Crystal record: Sr2Er2Cr4O11 (Cmmm)

The starting structure is that of Ba2Nd2Fe4O11 (Cmmm), with Nd replaced by Er, Fe replaced by Cr, and Ba replaced by Sr.

VASP relaxed the atoms and the lattice in PBE+U, with PBE PAW potentials (O, Cr_pv, Sr_sv, Er_3), a 520 eV cutoff, Gaussian smearing of 0.05 eV, U = 3.7 eV on Cr d and 3×3×6 k-points along the computed cell's own vectors. r2SCAN was run once at that geometry, with no U, from the same starting spins. Its potential for Cr has the 3p shell in the core. The spins are collinear and spin–orbit coupling is left out, so no moment has an orbital part. An atom's moment is the part within a sphere round it, so the atoms' moments needn't add up to the cell's. In a test, such moments on V to Ni lay typically 0.2 to 0.4 μB from measured ordered moments. In a test, a search of spin orders like the one below ended with antiparallel spins for three in four known antiferromagnets, and with parallel ones for seven in eight ferromagnets.

Computing times, on virtual CPUs of a shared Intel Xeon server
Method | k-points | Work | Runs | Total CPU time
PBE+U (VASP) | 3×3×6 | 1 cell of 19 atoms, relaxed | 6 | 82 min
r2SCAN (VASP) | 3×3×6 | 1 cell of 19 atoms, fixed geometry | 1 | 34 min
A total includes any relaxation, mostly from another method's geometry, and further runs for band edges, spin states, other properties or references, whose cells and meshes can differ.

A machine-learned potential finds that the relaxed structure, once disturbed, distorts and gains about 46 meV per atom or more. The 4f electrons of Er are frozen in the core, as in Er³⁺, so no computed moment includes theirs. By Hund's rules the free ion has 9 μB, from spin and orbit together, and a crystal's field can lower that. The PBE+U formation energy is against the pure elements, each relaxed by the same method but with no U on Cr. It includes the fitted corrections of Wang et al. (2021) that the Materials Project uses: −0.687 eV for each O and −1.999 eV for each Cr. In a test on known compounds, such values lay typically 0.05 eV per atom from measured enthalpies, and over 0.18 in one case of ten. It doesn't show whether the crystal is stable against other compounds.

The crystal is orthorhombic (Cmmm). Its 19-atom cell in fractional coordinates:
a, b, c = 8.583, 8.583, 3.855 Å; α, β, γ = 90°, 90°, 125.6°
O 0.8583 0.6493 0
O 0.3507 0.1417 0
O 0.1417 0.3507 0
O 0.6493 0.8583 0
O 0.0904 0.9096 0.5
O 0.9096 0.0904 0.5
O 0.3874 0.6126 0.5
O 0.6126 0.3874 0.5
O 0.2455 0.7545 0
O 0.7545 0.2455 0
O 0.5 0.5 0
Cr 0.1204 0.8796 0
Cr 0.8796 0.1204 0
Cr 0.3753 0.6247 0
Cr 0.6247 0.3753 0
Sr 0 0.5 0.5
Sr 0.5 0 0.5
Er 0.7191 0.7191 0.5
Er 0.2809 0.2809 0.5

Spin moments in μB, without the 4f electrons of Er, in the same order of atoms:
PBE+U: 0.00 0.00 0.00 0.00 −0.01 −0.01 −0.01 −0.01 −0.02 −0.02 −0.01 2.88 2.88 −2.82 −2.82 0.00 0.00 −0.01 −0.01
r2SCAN: 0.01 0.01 0.01 0.01 0.01 0.01 −0.03 −0.03 −0.01 −0.01 −0.03 2.78 2.78 −2.73 −2.73 0.00 0.00 −0.01 −0.01

Net spin moment of the 19-atom cell, without the 4f electrons of Er: PBE+U gives 0.00 μB, r2SCAN gives 0.00 μB
Formation energy: PBE+U gives −2.875 eV/atom
Volume: PBE+U gives 12.16 Å³ per atom

In PBE+U the state given has antiparallel spins that cancel, and a gap at the computed k-points. Its spins started with sizes of 4 μB on Cr. The crystal was first relaxed from a start with parallel spins, and two other patterns of signs were then tried at that geometry. The lower lay 36 meV per atom of Cr below the first state, so it was relaxed in its turn and is the one given. The first had parallel spins, with a net moment of 12.00 μB for this cell. An order that wasn't tried may lie lower. The relaxation kept the symmetry of the atoms and their starting spins. Any distortions of under 0.02 Å were then averaged out.